Tetragonal Ba2FePbC6 from first principles

This crystal was built from Ba2FePbO6 (P4/mmm) by replacing O by C.

How was it computed?
Structure relaxed by PBEsol in the program VASP.

Computing times, on virtual CPUs of a shared Intel Xeon server
Method | k-points | One run
PBEsol (VASP) | 8×8×4 | not given
PBEsol+DMFT (w2dynamics) | 8×8×4 | 6.7 min on 8 CPUs
One run is the wall time to compute the 10-atom cell from scratch, at fixed geometry with those k-points, plus any analysis of its bands, orbitals and charges, which differs between methods. DMFT's k-points and times are for primitive cells, which can have fewer atoms, and one run covers its bands and all the iterations of its loop.

A machine-learned potential finds that this structure, once disturbed, distorts and gains at least 1424 meV per atom. The formation energy's elemental references include diamond-cubic C. The density of states is a broadened average over interpolated bands, and can be 20% or more from the value at the Fermi level itself. The spins were started parallel, and another order may lie lower.

What does the calculation predict?
Formation energy (eV/atom): PBEsol gives 1.945
Spin moment per atom (μB): PBEsol gives 0.30
Volume per atom (Å³): PBEsol gives 15.80
Density of states at E_F (states/eV per atom): PBEsol gives 0.83

It has no band gap in PBEsol, and the states at the Fermi level are mainly C p and Fe d. Dynamical mean-field theory (PBEsol+DMFT in w2dynamics; U = 7.2 eV and J = 0.82 eV on Fe d) describes the paramagnet at 600 K. Such results depend on U and J. The paramagnet is a Fermi liquid. It has a mass enhancement of 1.1 and no large unscreened d moment.

What is known of its stability?
In PBEsol it is unstable against its elements.

Where are the atoms?
The crystal is tetragonal (P4/mmm). Its primitive cell in extended XYZ format, in Å:
10
Lattice="4.2621 0 0 0 4.2621 0 0 0 8.7002" pbc="T T T"
C 0 2.131 4.35
C 2.131 0 4.35
C 0 2.131 0
C 2.131 0 0
C 2.131 2.131 2.555
C 2.131 2.131 6.145
Fe 2.131 2.131 4.35
Ba 0 0 2.252
Ba 0 0 6.448
Pb 2.131 2.131 0